Relaxed structures: GaAl2P3

In GaAl2P3, one P atom in 18 (next to 4 Al) was replaced by As, Sb or Te. All runs used one cell of 36 atoms, in which the atoms and the lattice relaxed.

GaAl2P3 (P63mc), relaxed in optPBE-vdW (VASP):
{"group": "P6_3mc", "cell": {"a": 3.891, "c": 19.227}, "sites": [["Al", "2b", "1/3", "2/3", 0.4998], ["Al", "2b", "1/3", "2/3", 0.8334], ["Ga", "2b", "1/3", "2/3", 0.1672], ["P", "2b", "1/3", "2/3", 0.2921], ["P", "2b", "1/3", "2/3", 0.6244], ["P", "2b", "1/3", "2/3", 0.9581]]}

As substituting for P (next to 4 Al) in GaAl2P3 (P63mc), 1 in 18, relaxed in r2SCAN (VASP):
{"group": "P31m", "cell": {"a": 6.689, "c": 19.079}, "sites": [["Al", "1a", 0, 0, 0.67], ["Al", "1a", 0, 0, 0.9998], ["Al", "2b", "1/3", "2/3", 0.0004], ["Al", "2b", "1/3", "2/3", 0.6671], ["Al", "3c", 0, 0.6586, 0.4987], ["Al", "3c", 0, 0.6672, 0.1664], ["As", "1a", 0, 0, 0.5419], ["Ga", "1a", 0, 0, 0.333], ["Ga", "2b", "1/3", "2/3", 0.3317], ["Ga", "3c", 0, 0.6658, 0.8336], ["P", "1a", 0, 0, 0.2085], ["P", "1a", 0, 0, 0.8752], ["P", "2b", "1/3", "2/3", 0.2075], ["P", "2b", "1/3", "2/3", 0.5421], ["P", "2b", "1/3", "2/3", 0.8759], ["P", "3c", 0, 0.6652, 0.3741], ["P", "3c", 0, 0.6653, 0.7093], ["P", "3c", 0, 0.6671, 0.0418]]}

As substituting for P (next to 4 Al) in GaAl2P3 (P63mc), 1 in 18, relaxed in PBEsol (VASP):
{"group": "P31m", "cell": {"a": 6.683, "c": 19.058}, "sites": [["Al", "1a", 0, 0, 0.0003], ["Al", "1a", 0, 0, 0.3297], ["Al", "2b", "1/3", "2/3", 0.3328], ["Al", "2b", "1/3", "2/3", 0.9996], ["Al", "3c", 0, 0.3326, 0.8335], ["Al", "3c", 0, 0.3418, 0.5015], ["As", "1a", 0, 0, 0.4581], ["Ga", "1a", 0, 0, 0.6667], ["Ga", "2b", "1/3", "2/3", 0.6684], ["Ga", "3c", 0, 0.3344, 0.1663], ["P", "1a", 0, 0, 0.1252], ["P", "1a", 0, 0, 0.7911], ["P", "2b", "1/3", "2/3", 0.1244], ["P", "2b", "1/3", "2/3", 0.4578], ["P", "2b", "1/3", "2/3", 0.7923], ["P", "3c", 0, 0.3328, 0.9582], ["P", "3c", 0, 0.3349, 0.2904], ["P", "3c", 0, 0.3349, 0.6262]]}

As substituting for P (next to 4 Al) in GaAl2P3 (P63mc), 1 in 18, relaxed in optPBE-vdW (VASP):
{"group": "P31m", "cell": {"a": 6.755, "c": 19.275}, "sites": [["Al", "1a", 0, 0, 0.3299], ["Al", "1a", 0, 0, 0], ["Al", "2b", "1/3", "2/3", 0.3331], ["Al", "2b", "1/3", "2/3", 0.9993], ["Al", "3c", 0, 0.3327, 0.8337], ["Al", "3c", 0, 0.3422, 0.5012], ["As", "1a", 0, 0, 0.4581], ["Ga", "1a", 0, 0, 0.6668], ["Ga", "2b", "1/3", "2/3", 0.6685], ["Ga", "3c", 0, 0.3344, 0.1664], ["P", "1a", 0, 0, 0.1244], ["P", "1a", 0, 0, 0.7919], ["P", "2b", "1/3", "2/3", 0.1236], ["P", "2b", "1/3", "2/3", 0.4579], ["P", "2b", "1/3", "2/3", 0.793], ["P", "3c", 0, 0.3329, 0.9581], ["P", "3c", 0, 0.3348, 0.2911], ["P", "3c", 0, 0.3351, 0.6255]]}

Sb substituting for P (next to 4 Al) in GaAl2P3 (P63mc), 1 in 18, relaxed in r2SCAN (VASP):
{"group": "P31m", "cell": {"a": 6.72, "c": 19.181}, "sites": [["Al", "1a", 0, 0, 0.6775], ["Al", "1a", 0, 0, 0.9996], ["Al", "2b", "1/3", "2/3", 0.0014], ["Al", "2b", "1/3", "2/3", 0.6681], ["Al", "3c", 0, 0.6388, 0.4956], ["Al", "3c", 0, 0.6687, 0.1658], ["Ga", "1a", 0, 0, 0.3337], ["Ga", "2b", "1/3", "2/3", 0.3286], ["Ga", "3c", 0, 0.6639, 0.8354], ["P", "1a", 0, 0, 0.2089], ["P", "1a", 0, 0, 0.8754], ["P", "2b", "1/3", "2/3", 0.2054], ["P", "2b", "1/3", "2/3", 0.5427], ["P", "2b", "1/3", "2/3", 0.8776], ["P", "3c", 0, 0.6613, 0.3718], ["P", "3c", 0, 0.6623, 0.7116], ["P", "3c", 0, 0.668, 0.0418], ["Sb", "1a", 0, 0, 0.5417]]}

Sb substituting for P (next to 4 Al) in GaAl2P3 (P63mc), 1 in 18, relaxed in PBEsol (VASP):
{"group": "P31m", "cell": {"a": 6.712, "c": 19.155}, "sites": [["Al", "1a", 0, 0, 0.6778], ["Al", "1a", 0, 0, 0.9992], ["Al", "2b", "1/3", "2/3", 0.0015], ["Al", "2b", "1/3", "2/3", 0.6682], ["Al", "3c", 0, 0.6383, 0.4954], ["Al", "3c", 0, 0.6691, 0.1659], ["Ga", "1a", 0, 0, 0.334], ["Ga", "2b", "1/3", "2/3", 0.3284], ["Ga", "3c", 0, 0.6634, 0.8355], ["P", "1a", 0, 0, 0.2094], ["P", "1a", 0, 0, 0.8748], ["P", "2b", "1/3", "2/3", 0.2054], ["P", "2b", "1/3", "2/3", 0.5429], ["P", "2b", "1/3", "2/3", 0.8775], ["P", "3c", 0, 0.6614, 0.3714], ["P", "3c", 0, 0.662, 0.7119], ["P", "3c", 0, 0.6683, 0.0418], ["Sb", "1a", 0, 0, 0.5417]]}

Sb substituting for P (next to 4 Al) in GaAl2P3 (P63mc), 1 in 18, relaxed in optPBE-vdW (VASP):
{"group": "P31m", "cell": {"a": 6.786, "c": 19.374}, "sites": [["Al", "1a", 0, 0, 0.6773], ["Al", "1a", 0, 0, 0.9997], ["Al", "2b", "1/3", "2/3", 0.0017], ["Al", "2b", "1/3", "2/3", 0.6679], ["Al", "3c", 0, 0.6386, 0.4958], ["Al", "3c", 0, 0.6687, 0.1656], ["Ga", "1a", 0, 0, 0.3338], ["Ga", "2b", "1/3", "2/3", 0.3285], ["Ga", "3c", 0, 0.6635, 0.8353], ["P", "1a", 0, 0, 0.2085], ["P", "1a", 0, 0, 0.8757], ["P", "2b", "1/3", "2/3", 0.2049], ["P", "2b", "1/3", "2/3", 0.5427], ["P", "2b", "1/3", "2/3", 0.8781], ["P", "3c", 0, 0.6611, 0.3723], ["P", "3c", 0, 0.6623, 0.7111], ["P", "3c", 0, 0.6681, 0.0418], ["Sb", "1a", 0, 0, 0.5416]]}

Te substituting for P (next to 4 Al) in GaAl2P3 (P63mc), 1 in 18, relaxed in r2SCAN (VASP):
{"group": "P31m", "cell": {"a": 6.721, "c": 19.179}, "sites": [["Al", "1a", 0, 0, 0.3185], ["Al", "1a", 0, 0, 0.9997], ["Al", "2b", "1/3", "2/3", 0.331], ["Al", "2b", "1/3", "2/3", 0.9986], ["Al", "3c", 0, 0.3318, 0.8346], ["Al", "3c", 0, 0.3712, 0.5064], ["Ga", "1a", 0, 0, 0.6675], ["Ga", "2b", "1/3", "2/3", 0.6712], ["Ga", "3c", 0, 0.3354, 0.1642], ["P", "1a", 0, 0, 0.1243], ["P", "1a", 0, 0, 0.7922], ["P", "2b", "1/3", "2/3", 0.1227], ["P", "2b", "1/3", "2/3", 0.4561], ["P", "2b", "1/3", "2/3", 0.7945], ["P", "3c", 0, 0.3326, 0.9584], ["P", "3c", 0, 0.3381, 0.6279], ["P", "3c", 0, 0.3382, 0.2892], ["Te", "1a", 0, 0, 0.4579]]}

Te substituting for P (next to 4 Al) in GaAl2P3 (P63mc), 1 in 18, relaxed in PBEsol (VASP):
{"group": "P31m", "cell": {"a": 6.729, "c": 19.088}, "sites": [["Al", "1a", 0, 0, 0.6831], ["Al", "1a", 0, 0, 0.9996], ["Al", "2b", "1/3", "2/3", 0.0015], ["Al", "2b", "1/3", "2/3", 0.6696], ["Al", "3c", 0, 0.6298, 0.4934], ["Al", "3c", 0, 0.6685, 0.1657], ["Ga", "1a", 0, 0, 0.3331], ["Ga", "2b", "1/3", "2/3", 0.3287], ["Ga", "3c", 0, 0.6639, 0.8363], ["P", "1a", 0, 0, 0.2085], ["P", "1a", 0, 0, 0.8744], ["P", "2b", "1/3", "2/3", 0.2053], ["P", "2b", "1/3", "2/3", 0.544], ["P", "2b", "1/3", "2/3", 0.8768], ["P", "3c", 0, 0.6611, 0.7111], ["P", "3c", 0, 0.6626, 0.371], ["P", "3c", 0, 0.6679, 0.0414], ["Te", "1a", 0, 0, 0.5426]]}

Te substituting for P (next to 4 Al) in GaAl2P3 (P63mc), 1 in 18, relaxed in optPBE-vdW (VASP):
{"group": "P31m", "cell": {"a": 6.804, "c": 19.332}, "sites": [["Al", "1a", 0, 0, 0.0002], ["Al", "1a", 0, 0, 0.6821], ["Al", "2b", "1/3", "2/3", 0.0016], ["Al", "2b", "1/3", "2/3", 0.6691], ["Al", "3c", 0, 0.6287, 0.4936], ["Al", "3c", 0, 0.6684, 0.1654], ["Ga", "1a", 0, 0, 0.3331], ["Ga", "2b", "1/3", "2/3", 0.3287], ["Ga", "3c", 0, 0.6641, 0.8364], ["P", "1a", 0, 0, 0.2075], ["P", "1a", 0, 0, 0.8756], ["P", "2b", "1/3", "2/3", 0.2048], ["P", "2b", "1/3", "2/3", 0.5437], ["P", "2b", "1/3", "2/3", 0.8775], ["P", "3c", 0, 0.6617, 0.7105], ["P", "3c", 0, 0.6617, 0.372], ["P", "3c", 0, 0.6676, 0.0415], ["Te", "1a", 0, 0, 0.542]]}
